Computed properties of BiSb3S3Te3 (Pm)

The starting structure is that of Sb2Te3 (R-3m), with 1/2 of the Te replaced by S and 1/4 of the Sb replaced by Bi in one ordered arrangement.

The geometry is from r2SCAN+D3(BJ) (VASP, 450 eV cutoff) under symmetry constraints. Single-point runs followed with G0W0@r2SCAN (VASP). Values from rev-vdW-DF2 (VASP) follow a separate relaxation.

Computing times, on virtual CPUs of a shared Intel Xeon server
Method | k-points | One run
r2SCAN+D3(BJ) (VASP) | 4×6×3 | not given
r2SCAN+D3(BJ) (GPAW) | 4×6×3 | 14 min on 8 CPUs
rev-vdW-DF2 (VASP) | 4×6×3 | not given
r2SCAN (VASP) | 4×6×3 | not given
rMS-RPBEl (VASP) | 4×6×3 | not given
r2SCAN0 (VASP) | 2×3×2 | not given
HSE06+D3(BJ) (VASP) | 3×4×2 | not given
G0W0@r2SCAN (VASP) | 2×4×2 | not given
evGW0@r2SCAN (VASP) | 2×4×2 | not given
One run is the wall time to compute the 10-atom cell from scratch, at fixed geometry with those k-points, plus any analysis of its bands, orbitals and charges, which differs between methods. Semilocal runs correct the energies, forces and stresses of HSE06+D3(BJ) (VASP) for a coarse k-mesh, and a single run's time leaves them out.

The G0W0@r2SCAN gap is rough, as its basis and k-mesh aren't fully converged. Spin-orbit coupling is left out of the properties listed below, though the crystal holds Bi, Sb and Te. The formation energy's elemental references include the S8 molecule.

Band gap (eV): r2SCAN+D3(BJ) gives 0.25, G0W0@r2SCAN gives 0.38, rev-vdW-DF2 gives 0.06
Formation energy (eV/atom): r2SCAN+D3(BJ) gives −0.227, rev-vdW-DF2 gives −0.234
Volume per atom (Å³): r2SCAN+D3(BJ) gives 29.84, rev-vdW-DF2 gives 29.51

The self-consistent evGW0@r2SCAN in the program VASP gives a band gap of 0.35 eV. r2SCAN0 typically makes a semiconductor's gap 0.7 eV too wide. The hybrid r2SCAN0 in the program VASP disagrees on the band gap, giving 1.01 eV.

The crystal is monoclinic (Pm). Its primitive cell in POSCAR format:
BiSb3S3Te3
1.0
7.194 0 -0.0248
0 4.131 0
-2.4315 0 10.0492
S Sb Te Bi
3 3 3 1
Direct
0.2365 0 0.6625
0.2789 0.5 0.3126
0.4805 0.5 0.0028
0.5711 0 0.8058
0.3909 0 0.1667
0.9245 0.5 0.2181
0.8132 0 0.3823
0.9971 0 0.9978
0.6886 0.5 0.6417
0.1187 0.5 0.8096